Relaxed structures: MoSeS

Sheets with different numbers of (100) layers were taken from layered MoSeS, stacked as in the bulk. Indices refer to the conventional cell of the ordered crystal (C2/m). On the hexagonal axes of the simpler crystal in which Se and S aren't told apart, (100) is of the type {0001}. Each sheet stands free in vacuum, and its atoms and in-plane lattice relaxed.

A sheet of MoSeS (C2/m), 1 layer, relaxed in LDA (CP2K):
6
Lattice="3.1925 0 0 0 5.5174 0 0 0 16.4418" pbc="T T F"
Se 1.596 4.53 6.512
S 0 1.771 6.715
Mo 1.596 0.852 8.225
Mo 0 3.61 8.223
S 1.596 4.529 9.733
Se 0 1.771 9.937

A sheet of MoSeS (C2/m), 2 layers, relaxed in LDA (CP2K):
12
Lattice="3.1939 0 0 0 5.5211 0 0 0 22.7144" pbc="T T F"
Se 1.597 4.538 6.514
S 0 1.776 6.719
Mo 1.597 0.855 8.229
Mo 0 3.62 8.224
S 1.597 4.534 9.739
Se 0 1.782 9.933
Se 1.597 0.725 12.781
S 0 3.493 12.975
Mo 0 1.652 14.485
Mo 1.597 4.408 14.49
S 1.597 0.73 15.995
Se 0 3.49 16.201
